Relaxed structures: Cd2SSe

The amount of As in strained Cd2SSe was varied, by putting it in place of one S atom in cells of 28 and 16 atoms. In each cell the atoms and the lattice normal to the strained plane relaxed.

As substituting for S in Cd2SSe (R3m), under -3% of biaxial strain in the (0001) plane ({111} on the underlying cubic axes), 14.3% As, relaxed in PBEsol (VASP):
{"group": "R3", "cell": {"a": 10.81, "c": 21.416}, "sites": [["As", "3a", 0, 0, 0.1225], ["Cd", "3a", 0, 0, 0.0045], ["Cd", "3a", 0, 0, 0.4998], ["Cd", "9b", 0.0476, 0.8086, 0.1666], ["Cd", "9b", 0.0526, 0.8123, 0.674], ["Cd", "9b", 0.1387, 0.4269, 0.4972], ["Cd", "9b", 0.1447, 0.4284, 0.0058], ["S", "9b", 0.0448, 0.809, 0.7906], ["S", "9b", 0.1457, 0.4307, 0.123], ["Se", "3a", 0, 0, 0.6226], ["Se", "9b", 0.0502, 0.8076, 0.2899], ["Se", "9b", 0.1409, 0.4278, 0.6197]]}

As substituting for S in Cd2SSe (R3m), under -3% of biaxial strain in the (0001) plane ({111} on the underlying cubic axes), 25% As, relaxed in PBEsol (VASP):
{"group": "R3m", "cell": {"a": 8.172, "c": 21.475}, "sites": [["As", "3a", 0, 0, 0.8764], ["Cd", "3a", 0, 0, 0.5018], ["Cd", "3a", 0, 0, 0.9939], ["Cd", "9b", 0.0003, 0.5002, 0.994], ["Cd", "9b", 0.1683, 0.3365, 0.8337], ["S", "9b", 0.0003, 0.5002, 0.877], ["Se", "3a", 0, 0, 0.3788], ["Se", "9b", 0.167, 0.3341, 0.7117]]}
